Relaxed structures: ZrTiO4

In ZrTiO4, every O atom was replaced by S or Se. Each began in the structure of ZrTiO4, and the atoms and the lattice relaxed within its symmetry.

ZrTiO4 (P2/c), relaxed in PBEsol:
{"group": "P2/c", "cell": {"a": 5.473, "b": 5.49, "c": 5.755, "beta": 117.84}, "sites": [["O", "4g", 0.1941, 0.3865, 0.6525], ["O", "4g", 0.2852, 0.1334, 0.336], ["Ti", "2e", 0, 0.378, 0.25], ["Zr", "2f", 0.5, 0.1327, 0.75]]}

ZrTiS4 (P2/c), relaxed in PBEsol:
{"group": "P2/c", "cell": {"a": 6.281, "b": 6.951, "c": 6.223, "beta": 112.51}, "sites": [["S", "4g", 0.2211, 0.3803, 0.0115], ["S", "4g", 0.2572, 0.133, 0.4917], ["Ti", "2e", 0, 0.3659, 0.25], ["Zr", "2f", 0.5, 0.1346, 0.25]]}

ZrTiSe4 (P2/c), relaxed in PBEsol:
{"group": "P2/c", "cell": {"a": 6.415, "b": 7.296, "c": 6.389, "beta": 110.48}, "sites": [["Se", "4g", 0.2336, 0.3814, 0.0047], ["Se", "4g", 0.246, 0.1312, 0.4997], ["Ti", "2e", 0, 0.3693, 0.25], ["Zr", "2f", 0.5, 0.1296, 0.25]]}
